Crystal record: K2NaAuO (P4/mmm)

The starting structure is a calculated one from the Alexandria database (agm001642413).

VASP relaxed the cell in HSE06, with PBE PAW potentials (O, Na_pv, K_sv, Au), a 520 eV cutoff, Gaussian smearing of 0.02 eV, 25% exact exchange screened at 0.2 1/Å, and energies, forces and stresses corrected to twice the k-points along each axis by r2SCAN's change. A copy was also relaxed with r2SCAN (VASP) and the machine-learned potential SevenNet-l3i5+D3(BJ).

Computing times, on virtual CPUs of a shared Intel Xeon server
Method | k-points | One run
HSE06 (VASP) | 4×4×4 | not given
r2SCAN (VASP) | 5×5×6 | not given
TPSS (Quantum ESPRESSO) | 5×5×6 | 5.7 min on 2 CPUs
SCAN0 (VASP) | 3×3×4 | not given
SevenNet-l3i5+D3(BJ) | n/a | under 1 s on 1 CPU
One run is the wall time to compute the 5-atom cell from scratch, at fixed geometry with those k-points, plus any analysis of its bands, orbitals and charges, which differs between methods. Semilocal runs correct the energies, forces and stresses of HSE06 (VASP) for a coarse k-mesh, and a single run's time leaves them out.

The HSE06 k-mesh is coarse, which can put its gap about 0.05 eV off.

Method | Band gap (eV) | Formation energy (eV/atom) | Volume per atom (Å³) | Bulk modulus (GPa)
HSE06 | 1.81 | −0.736 | 26.16 | n/a
r2SCAN | 1.02 | −0.870 | 25.29 | n/a
SevenNet-l3i5+D3(BJ) | n/a | −0.830 | 24.82 | 26

In HSE06 the gap is indirect; the valence edge is mainly O p; the conduction edge is mainly Au p and Na s. SOGGA11 in the program VASP disagrees on the volume per atom, giving 32.97 Å³. SCAN0 typically makes a semiconductor's gap 0.7 eV too wide. The hybrid SCAN0 in the program VASP disagrees on the band gap, giving 2.67 eV.

At 0 K, PBEsol in the program Quantum ESPRESSO finds no imaginary vibration at the zone centre, though SOGGA11 in the program VASP finds it unstable, with imaginary vibration at the zone centre (down to 134i cm⁻¹).

data_K2NaAuO
_symmetry_space_group_name_H-M 'P4/mmm'
_symmetry_Int_Tables_number 123
_cell_length_a 5.389
_cell_length_b 5.389
_cell_length_c 4.503
_cell_angle_alpha 90
_cell_angle_beta 90
_cell_angle_gamma 90
loop_
_atom_site_label
_atom_site_fract_x
_atom_site_fract_y
_atom_site_fract_z
O1 0 0 0.5
Na1 0 0 0
K1 0 0.5 0.5
Au1 0.5 0.5 0